Relaxed structures: Ba3SnO

Biaxial strain was applied to Ba3SnO in the (001) plane. Positive strain is tensile. The atoms and the rest of the lattice relaxed, so that the only stress is the imposed one.

Ba3SnO (Pm-3m), relaxed in BLYP (VASP):
{"group": "Pm-3m", "cell": {"a": 5.584}, "sites": [["Ba", "3c", 0, 0.5, 0.5], ["O", "1b", 0.5, 0.5, 0.5], ["Sn", "1a", 0, 0, 0]]}

Ba3SnO (Pm-3m), relaxed in r2SCAN+SOC (our DFT code):
{"group": "Pm-3m", "cell": {"a": 5.469}, "sites": [["Ba", "3c", 0, 0.5, 0.5], ["O", "1b", 0.5, 0.5, 0.5], ["Sn", "1a", 0, 0, 0]]}

Ba3SnO (Pm-3m), relaxed in SCAN+rVV10 (VASP):
{"group": "Pm-3m", "cell": {"a": 5.433}, "sites": [["Ba", "3c", 0, 0.5, 0.5], ["O", "1b", 0.5, 0.5, 0.5], ["Sn", "1a", 0, 0, 0]]}

Ba3SnO (Pm-3m), relaxed in r2SCANh+SOC (our DFT code):
{"group": "Pm-3m", "cell": {"a": 5.465}, "sites": [["Ba", "3c", 0, 0.5, 0.5], ["O", "1b", 0.5, 0.5, 0.5], ["Sn", "1a", 0, 0, 0]]}

Ba3SnO (Pm-3m), relaxed in WC (SIESTA):
{"group": "Pm-3m", "cell": {"a": 5.398}, "sites": [["Ba", "3c", 0, 0.5, 0.5], ["O", "1b", 0.5, 0.5, 0.5], ["Sn", "1a", 0, 0, 0]]}

Ba3SnO (Pm-3m), -3% biaxial strain in the (001) plane, relaxed in r2SCAN (our DFT code):
{"group": "P4/mmm", "cell": {"a": 5.303, "c": 5.581}, "sites": [["Ba", "1c", 0.5, 0.5, 0], ["Ba", "2e", 0, 0.5, 0.5], ["O", "1d", 0.5, 0.5, 0.5], ["Sn", "1a", 0, 0, 0]]}

Ba3SnO (Pm-3m), -3% biaxial strain in the (001) plane, relaxed in PBEsol (our DFT code):
{"group": "P4/mmm", "cell": {"a": 5.227, "c": 5.492}, "sites": [["Ba", "1c", 0.5, 0.5, 0], ["Ba", "2e", 0, 0.5, 0.5], ["O", "1d", 0.5, 0.5, 0.5], ["Sn", "1a", 0, 0, 0]]}

Ba3SnO (Pm-3m), -3% biaxial strain in the (001) plane, relaxed in BLYP (VASP):
{"group": "P4/mmm", "cell": {"a": 5.416, "c": 5.702}, "sites": [["Ba", "1c", 0.5, 0.5, 0], ["Ba", "2e", 0, 0.5, 0.5], ["O", "1d", 0.5, 0.5, 0.5], ["Sn", "1a", 0, 0, 0]]}

Ba3SnO (Pm-3m), -3% biaxial strain in the (001) plane, relaxed in r2SCAN+SOC (our DFT code):
{"group": "P4/mmm", "cell": {"a": 5.304, "c": 5.577}, "sites": [["Ba", "1c", 0.5, 0.5, 0], ["Ba", "2e", 0, 0.5, 0.5], ["O", "1d", 0.5, 0.5, 0.5], ["Sn", "1a", 0, 0, 0]]}

Ba3SnO (Pm-3m), -3% biaxial strain in the (001) plane, relaxed in SCAN+rVV10 (VASP):
{"group": "P4/mmm", "cell": {"a": 5.27, "c": 5.521}, "sites": [["Ba", "1c", 0.5, 0.5, 0], ["Ba", "2e", 0, 0.5, 0.5], ["O", "1d", 0.5, 0.5, 0.5], ["Sn", "1a", 0, 0, 0]]}

Ba3SnO (Pm-3m), -3% biaxial strain in the (001) plane, relaxed in r2SCANh+SOC (our DFT code):
{"group": "P4/mmm", "cell": {"a": 5.301, "c": 5.561}, "sites": [["Ba", "1c", 0.5, 0.5, 0], ["Ba", "2e", 0, 0.5, 0.5], ["O", "1d", 0.5, 0.5, 0.5], ["Sn", "1a", 0, 0, 0]]}

Ba3SnO (Pm-3m), -3% biaxial strain in the (001) plane, relaxed in WC (SIESTA):
{"group": "P4/mmm", "cell": {"a": 5.235, "c": 5.501}, "sites": [["Ba", "1c", 0.5, 0.5, 0], ["Ba", "2e", 0, 0.5, 0.5], ["O", "1d", 0.5, 0.5, 0.5], ["Sn", "1a", 0, 0, 0]]}

Ba3SnO (Pm-3m), -1.5% biaxial strain in the (001) plane, relaxed in r2SCAN (our DFT code):
{"group": "P4/mmm", "cell": {"a": 5.385, "c": 5.523}, "sites": [["Ba", "1c", 0.5, 0.5, 0], ["Ba", "2e", 0, 0.5, 0.5], ["O", "1d", 0.5, 0.5, 0.5], ["Sn", "1a", 0, 0, 0]]}

Ba3SnO (Pm-3m), -1.5% biaxial strain in the (001) plane, relaxed in PBEsol (our DFT code):
{"group": "P4/mmm", "cell": {"a": 5.308, "c": 5.44}, "sites": [["Ba", "1c", 0.5, 0.5, 0], ["Ba", "2e", 0, 0.5, 0.5], ["O", "1d", 0.5, 0.5, 0.5], ["Sn", "1a", 0, 0, 0]]}

Ba3SnO (Pm-3m), -1.5% biaxial strain in the (001) plane, relaxed in BLYP (VASP):
{"group": "P4/mmm", "cell": {"a": 5.5, "c": 5.642}, "sites": [["Ba", "1c", 0.5, 0.5, 0], ["Ba", "2e", 0, 0.5, 0.5], ["O", "1d", 0.5, 0.5, 0.5], ["Sn", "1a", 0, 0, 0]]}

Ba3SnO (Pm-3m), -1.5% biaxial strain in the (001) plane, relaxed in r2SCAN+SOC (our DFT code):
{"group": "P4/mmm", "cell": {"a": 5.386, "c": 5.521}, "sites": [["Ba", "1c", 0.5, 0.5, 0], ["Ba", "2e", 0, 0.5, 0.5], ["O", "1d", 0.5, 0.5, 0.5], ["Sn", "1a", 0, 0, 0]]}

Ba3SnO (Pm-3m), -1.5% biaxial strain in the (001) plane, relaxed in SCAN+rVV10 (VASP):
{"group": "P4/mmm", "cell": {"a": 5.352, "c": 5.474}, "sites": [["Ba", "1c", 0.5, 0.5, 0], ["Ba", "2e", 0, 0.5, 0.5], ["O", "1d", 0.5, 0.5, 0.5], ["Sn", "1a", 0, 0, 0]]}

Ba3SnO (Pm-3m), -1.5% biaxial strain in the (001) plane, relaxed in r2SCANh+SOC (our DFT code):
{"group": "P4/mmm", "cell": {"a": 5.383, "c": 5.509}, "sites": [["Ba", "1c", 0.5, 0.5, 0], ["Ba", "2e", 0, 0.5, 0.5], ["O", "1d", 0.5, 0.5, 0.5], ["Sn", "1a", 0, 0, 0]]}

Ba3SnO (Pm-3m), -1.5% biaxial strain in the (001) plane, relaxed in WC (SIESTA):
{"group": "P4/mmm", "cell": {"a": 5.316, "c": 5.449}, "sites": [["Ba", "1c", 0.5, 0.5, 0], ["Ba", "2e", 0, 0.5, 0.5], ["O", "1d", 0.5, 0.5, 0.5], ["Sn", "1a", 0, 0, 0]]}

Ba3SnO (Pm-3m), +1.5% biaxial strain in the (001) plane, relaxed in r2SCAN (our DFT code):
{"group": "P4/mmm", "cell": {"a": 5.549, "c": 5.419}, "sites": [["Ba", "1c", 0.5, 0.5, 0], ["Ba", "2e", 0, 0.5, 0.5], ["O", "1d", 0.5, 0.5, 0.5], ["Sn", "1a", 0, 0, 0]]}

Ba3SnO (Pm-3m), +1.5% biaxial strain in the (001) plane, relaxed in PBEsol (our DFT code):
{"group": "P4/mmm", "cell": {"a": 5.47, "c": 5.339}, "sites": [["Ba", "1c", 0.5, 0.5, 0], ["Ba", "2e", 0, 0.5, 0.5], ["O", "1d", 0.5, 0.5, 0.5], ["Sn", "1a", 0, 0, 0]]}

Ba3SnO (Pm-3m), +1.5% biaxial strain in the (001) plane, relaxed in BLYP (VASP):
{"group": "P4/mmm", "cell": {"a": 5.668, "c": 5.527}, "sites": [["Ba", "1c", 0.5, 0.5, 0], ["Ba", "2e", 0, 0.5, 0.5], ["O", "1d", 0.5, 0.5, 0.5], ["Sn", "1a", 0, 0, 0]]}

Ba3SnO (Pm-3m), +1.5% biaxial strain in the (001) plane, relaxed in r2SCAN+SOC (our DFT code):
{"group": "P4/mmm", "cell": {"a": 5.55, "c": 5.419}, "sites": [["Ba", "1c", 0.5, 0.5, 0], ["Ba", "2e", 0, 0.5, 0.5], ["O", "1d", 0.5, 0.5, 0.5], ["Sn", "1a", 0, 0, 0]]}

Ba3SnO (Pm-3m), +1.5% biaxial strain in the (001) plane, relaxed in SCAN+rVV10 (VASP):
{"group": "P4/mmm", "cell": {"a": 5.515, "c": 5.379}, "sites": [["Ba", "1c", 0.5, 0.5, 0], ["Ba", "2e", 0, 0.5, 0.5], ["O", "1d", 0.5, 0.5, 0.5], ["Sn", "1a", 0, 0, 0]]}

Ba3SnO (Pm-3m), +1.5% biaxial strain in the (001) plane, relaxed in r2SCANh+SOC (our DFT code):
{"group": "P4/mmm", "cell": {"a": 5.546, "c": 5.418}, "sites": [["Ba", "1c", 0.5, 0.5, 0], ["Ba", "2e", 0, 0.5, 0.5], ["O", "1d", 0.5, 0.5, 0.5], ["Sn", "1a", 0, 0, 0]]}

Ba3SnO (Pm-3m), +1.5% biaxial strain in the (001) plane, relaxed in WC (SIESTA):
{"group": "P4/mmm", "cell": {"a": 5.478, "c": 5.349}, "sites": [["Ba", "1c", 0.5, 0.5, 0], ["Ba", "2e", 0, 0.5, 0.5], ["O", "1d", 0.5, 0.5, 0.5], ["Sn", "1a", 0, 0, 0]]}

Ba3SnO (Pm-3m), +3% biaxial strain in the (001) plane, relaxed in r2SCAN (our DFT code):
{"group": "P4/mmm", "cell": {"a": 5.631, "c": 5.374}, "sites": [["Ba", "1c", 0.5, 0.5, 0], ["Ba", "2e", 0, 0.5, 0.5], ["O", "1d", 0.5, 0.5, 0.5], ["Sn", "1a", 0, 0, 0]]}

Ba3SnO (Pm-3m), +3% biaxial strain in the (001) plane, relaxed in PBEsol (our DFT code):
{"group": "P4/mmm", "cell": {"a": 5.551, "c": 5.294}, "sites": [["Ba", "1c", 0.5, 0.5, 0], ["Ba", "2e", 0, 0.5, 0.5], ["O", "1d", 0.5, 0.5, 0.5], ["Sn", "1a", 0, 0, 0]]}

Ba3SnO (Pm-3m), +3% biaxial strain in the (001) plane, relaxed in BLYP (VASP):
{"group": "P4/mmm", "cell": {"a": 5.752, "c": 5.476}, "sites": [["Ba", "1c", 0.5, 0.5, 0], ["Ba", "2e", 0, 0.5, 0.5], ["O", "1d", 0.5, 0.5, 0.5], ["Sn", "1a", 0, 0, 0]]}

Ba3SnO (Pm-3m), +3% biaxial strain in the (001) plane, relaxed in r2SCAN+SOC (our DFT code):
{"group": "P4/mmm", "cell": {"a": 5.632, "c": 5.373}, "sites": [["Ba", "1c", 0.5, 0.5, 0], ["Ba", "2e", 0, 0.5, 0.5], ["O", "1d", 0.5, 0.5, 0.5], ["Sn", "1a", 0, 0, 0]]}

Ba3SnO (Pm-3m), +3% biaxial strain in the (001) plane, relaxed in SCAN+rVV10 (VASP):
{"group": "P4/mmm", "cell": {"a": 5.596, "c": 5.335}, "sites": [["Ba", "1c", 0.5, 0.5, 0], ["Ba", "2e", 0, 0.5, 0.5], ["O", "1d", 0.5, 0.5, 0.5], ["Sn", "1a", 0, 0, 0]]}

Ba3SnO (Pm-3m), +3% biaxial strain in the (001) plane, relaxed in r2SCANh+SOC (our DFT code):
{"group": "P4/mmm", "cell": {"a": 5.628, "c": 5.372}, "sites": [["Ba", "1c", 0.5, 0.5, 0], ["Ba", "2e", 0, 0.5, 0.5], ["O", "1d", 0.5, 0.5, 0.5], ["Sn", "1a", 0, 0, 0]]}

Ba3SnO (Pm-3m), +3% biaxial strain in the (001) plane, relaxed in WC (SIESTA):
{"group": "P4/mmm", "cell": {"a": 5.559, "c": 5.303}, "sites": [["Ba", "1c", 0.5, 0.5, 0], ["Ba", "2e", 0, 0.5, 0.5], ["O", "1d", 0.5, 0.5, 0.5], ["Sn", "1a", 0, 0, 0]]}

Ba3SnO (Pm-3m), +3% biaxial strain in the (001) plane, other dimensions held, relaxed in r2SCAN (our DFT code):
{"group": "P4/mmm", "cell": {"a": 5.631, "c": 5.467}, "sites": [["Ba", "1c", 0.5, 0.5, 0], ["Ba", "2e", 0, 0.5, 0.5], ["O", "1d", 0.5, 0.5, 0.5], ["Sn", "1a", 0, 0, 0]]}

Ba3SnO (Pm-3m), +3% biaxial strain in the (001) plane, other dimensions held, relaxed in PBEsol (our DFT code):
{"group": "P4/mmm", "cell": {"a": 5.551, "c": 5.389}, "sites": [["Ba", "1c", 0.5, 0.5, 0], ["Ba", "2e", 0, 0.5, 0.5], ["O", "1d", 0.5, 0.5, 0.5], ["Sn", "1a", 0, 0, 0]]}

Ba3SnO (Pm-3m), +3% biaxial strain in the (001) plane, other dimensions held, relaxed in BLYP (VASP):
{"group": "P4/mmm", "cell": {"a": 5.752, "c": 5.584}, "sites": [["Ba", "1c", 0.5, 0.5, 0], ["Ba", "2e", 0, 0.5, 0.5], ["O", "1d", 0.5, 0.5, 0.5], ["Sn", "1a", 0, 0, 0]]}

Ba3SnO (Pm-3m), +3% biaxial strain in the (001) plane, other dimensions held, relaxed in r2SCAN+SOC (our DFT code):
{"group": "P4/mmm", "cell": {"a": 5.632, "c": 5.468}, "sites": [["Ba", "1c", 0.5, 0.5, 0], ["Ba", "2e", 0, 0.5, 0.5], ["O", "1d", 0.5, 0.5, 0.5], ["Sn", "1a", 0, 0, 0]]}

Ba3SnO (Pm-3m), +3% biaxial strain in the (001) plane, other dimensions held, relaxed in SCAN+rVV10 (VASP):
{"group": "P4/mmm", "cell": {"a": 5.596, "c": 5.433}, "sites": [["Ba", "1c", 0.5, 0.5, 0], ["Ba", "2e", 0, 0.5, 0.5], ["O", "1d", 0.5, 0.5, 0.5], ["Sn", "1a", 0, 0, 0]]}

Ba3SnO (Pm-3m), +3% biaxial strain in the (001) plane, other dimensions held, relaxed in r2SCANh+SOC (our DFT code):
{"group": "P4/mmm", "cell": {"a": 5.628, "c": 5.465}, "sites": [["Ba", "1c", 0.5, 0.5, 0], ["Ba", "2e", 0, 0.5, 0.5], ["O", "1d", 0.5, 0.5, 0.5], ["Sn", "1a", 0, 0, 0]]}

Ba3SnO (Pm-3m), +3% biaxial strain in the (001) plane, other dimensions held, relaxed in WC (SIESTA):
{"group": "P4/mmm", "cell": {"a": 5.559, "c": 5.397}, "sites": [["Ba", "1c", 0.5, 0.5, 0], ["Ba", "2e", 0, 0.5, 0.5], ["O", "1d", 0.5, 0.5, 0.5], ["Sn", "1a", 0, 0, 0]]}
